Relaxed structures: HfTaTe4

The amount of I in HfTaTe4 was varied, by putting it in place of one Te atom (next to 1 Hf and 2 Ta) in cells of 24, 12 and 6 atoms. In each cell the atoms and the lattice relaxed.

HfTaTe4 (P2/m), relaxed in LDA (GPAW):
{"group": "P2/m", "cell": {"a": 6.435, "b": 3.704, "c": 6.496, "beta": 90.06}, "sites": [["Hf", "1a", 0, 0, 0], ["Ta", "1e", 0.5, 0.5, 0], ["Te", "2m", 0.3381, 0, 0.7261], ["Te", "2n", 0.1727, 0.5, 0.2778]]}

HfTaTe4 (P2/m), relaxed in optB88-vdW (CP2K):
{"group": "P2/m", "cell": {"a": 6.72, "b": 3.873, "c": 6.913, "beta": 90.02}, "sites": [["Hf", "1a", 0, 0, 0], ["Ta", "1e", 0.5, 0.5, 0], ["Te", "2m", 0.3383, 0, 0.743], ["Te", "2n", 0.1721, 0.5, 0.2605]]}

I substituting for Te (next to 1 Hf and 2 Ta) in HfTaTe4 (P2/m), 6.25% I, relaxed in rev-vdW-DF2 (VASP):
24
Lattice="-6.8848 0 6.6653 6.7422 0 6.5218 0.0713 7.6158 -6.5935" pbc="T T T"
Hf 0.111 7.614 -6.384
Te 1.767 7.614 -4.217
Ta 0.038 5.413 -3.271
Te -1.643 7.614 -2.312
Te 1.817 5.695 -1.136
Hf -0.02 3.758 -0.026
Hf -0.006 7.614 -0.012
Te -1.845 1.896 1.141
Te -1.836 5.698 1.117
Te 4.968 5.717 1.069
Te 1.925 3.777 2.123
Te -4.888 3.835 2.195
Te 1.595 7.614 2.325
Ta -0.028 5.335 3.194
Ta -0.034 2.2 3.322
Te 4.816 3.802 4.348
I -1.611 7.614 4.303
Te -1.998 3.811 4.42
Te 1.699 5.735 5.441
Te -5.114 1.878 5.512
Te 1.745 1.917 5.458
Hf -0.091 3.855 6.567
Te -1.907 1.915 7.711
Ta -0.099 2.278 9.788

I substituting for Te (next to 1 Hf and 2 Ta) in HfTaTe4 (P2/m), 6.25% I, relaxed in optB88-vdW (CP2K):
24
Lattice="-7.0271 0 6.8326 6.875 0 6.6787 0.0761 7.7616 -6.7556" pbc="T T T"
Hf 0.132 7.76 -6.571
Te 1.737 7.76 -4.344
Ta 0.041 5.493 -3.357
Te -1.613 7.76 -2.359
Te 1.794 5.803 -1.17
Hf -0.016 3.838 -0.027
Hf -0.004 7.76 -0.005
Te 5.141 5.826 1.093
Te -1.81 1.932 1.17
Te -1.811 5.804 1.159
Te -5.035 3.9 2.242
Te 1.916 3.859 2.165
Te 1.578 7.76 2.37
Ta -0.029 5.424 3.287
Ta -0.035 2.266 3.399
I -1.66 7.76 4.421
Te -1.992 3.878 4.546
Te 4.959 3.881 4.469
Te -5.278 1.922 5.644
Te 1.718 1.955 5.585
Te 1.673 5.836 5.567
Hf -0.092 3.92 6.729
Te -1.887 1.955 7.914
Ta -0.105 2.334 10.042

I substituting for Te (next to 1 Hf and 2 Ta) in HfTaTe4 (P2/m), 12.5% I, relaxed in rev-vdW-DF2 (VASP):
12
Lattice="0 7.61 0 0.0875 -3.805 -6.6334 -6.8165 3.805 0.0878" pbc="T T T"
Hf 0.067 0 -6.594
Hf -6.696 7.61 -6.459
Te -1.752 -1.934 -5.496
Te -1.752 1.934 -5.496
Te -4.749 7.61 -4.39
Te -5.136 3.805 -4.214
Ta -6.761 6.101 -3.272
Ta -6.761 9.119 -3.272
I -1.573 0 -2.316
Te -1.928 3.805 -2.178
Te -5.032 5.726 -1.065
Te -5.032 9.494 -1.065

I substituting for Te (next to 1 Hf and 2 Ta) in HfTaTe4 (P2/m), 12.5% I, relaxed in optB88-vdW (CP2K):
12
Lattice="0 7.7621 0 0.0942 -3.8811 -6.7837 -6.97 3.8811 0.0947" pbc="T T T"
Hf -6.867 3.881 -6.629
Hf -6.852 7.762 -6.611
Te -1.717 -1.972 -5.62
Te -1.717 1.972 -5.62
Te -4.905 7.762 -4.508
Te -5.292 3.881 -4.309
Ta -6.91 6.247 -3.339
Ta -6.91 9.278 -3.339
I -1.596 0 -2.356
Te -1.913 3.881 -2.212
Te -5.21 5.841 -1.093
Te -5.21 9.684 -1.093

I substituting for Te (next to 1 Hf and 2 Ta) in HfTaTe4 (P2/m), 25% I, relaxed in rev-vdW-DF2 (VASP):
6
Lattice="0 3.7745 0 -0.0096 0 6.6926 6.8511 0 -0.0097" pbc="T T T"
Hf 6.846 0 0.19
Te 4.932 1.887 1.159
Te 1.902 0 2.269
Ta 0.046 1.887 3.132
I 5.133 0 4.442
Te 1.671 1.887 5.51

I substituting for Te (next to 1 Hf and 2 Ta) in HfTaTe4 (P2/m), 25% I, relaxed in LDA (GPAW):
6
Lattice="0 3.691 0 0.0002 0 6.551 6.6581 0 0.0003" pbc="T T T"
Hf 6.653 0 0.191
Te 4.76 1.846 1.149
Te 1.883 0 2.217
Ta 0.045 1.846 3.069
I 4.962 0 4.362
Te 1.672 1.846 5.39

I substituting for Te (next to 1 Hf and 2 Ta) in HfTaTe4 (P2/m), 25% I, relaxed in optB88-vdW (CP2K):
6
Lattice="0 3.8658 0 -0.0053 0 6.8177 6.9812 0 -0.0053" pbc="T T T"
Hf 0.002 0 0.201
Te 5.091 1.933 1.179
Te 1.884 0 2.314
Ta 0.058 1.933 3.199
I 5.26 0 4.523
Te 1.654 1.933 5.618
